Relaxed structures: Y6NbO12

In Y6NbO12, every O atom was replaced by S or Se. Each began in the structure of Y6NbO12, and the atoms and the lattice relaxed within its symmetry.

Y6NbO12 (R-3), relaxed in PBEsol (VASP):
{"group": "R-3", "cell": {"a": 9.721, "c": 9.25}, "sites": [["Nb", "3a", 0, 0, 0], ["O", "18f", 0.0362, 0.8133, 0.4007], ["O", "18f", 0.0402, 0.8473, 0.8887], ["Y", "18f", 0.0487, 0.7882, 0.649]]}

Y6NbS12 (R-3), unstable to distortion according to a learned potential, relaxed in PBEsol (VASP):
{"group": "R-3", "cell": {"a": 11.583, "c": 11.052}, "sites": [["Nb", "3a", 0, 0, 0], ["S", "18f", 0.035, 0.8182, 0.3961], ["S", "18f", 0.0539, 0.8579, 0.8787], ["Y", "18f", 0.0532, 0.7765, 0.6404]]}

Y6NbSe12 (R-3), relaxed in PBEsol (VASP):
{"group": "R-3", "cell": {"a": 12.112, "c": 11.534}, "sites": [["Nb", "3a", 0, 0, 0], ["Se", "18f", 0.0339, 0.8197, 0.3941], ["Se", "18f", 0.0562, 0.8598, 0.8761], ["Y", "18f", 0.0532, 0.774, 0.6388]]}
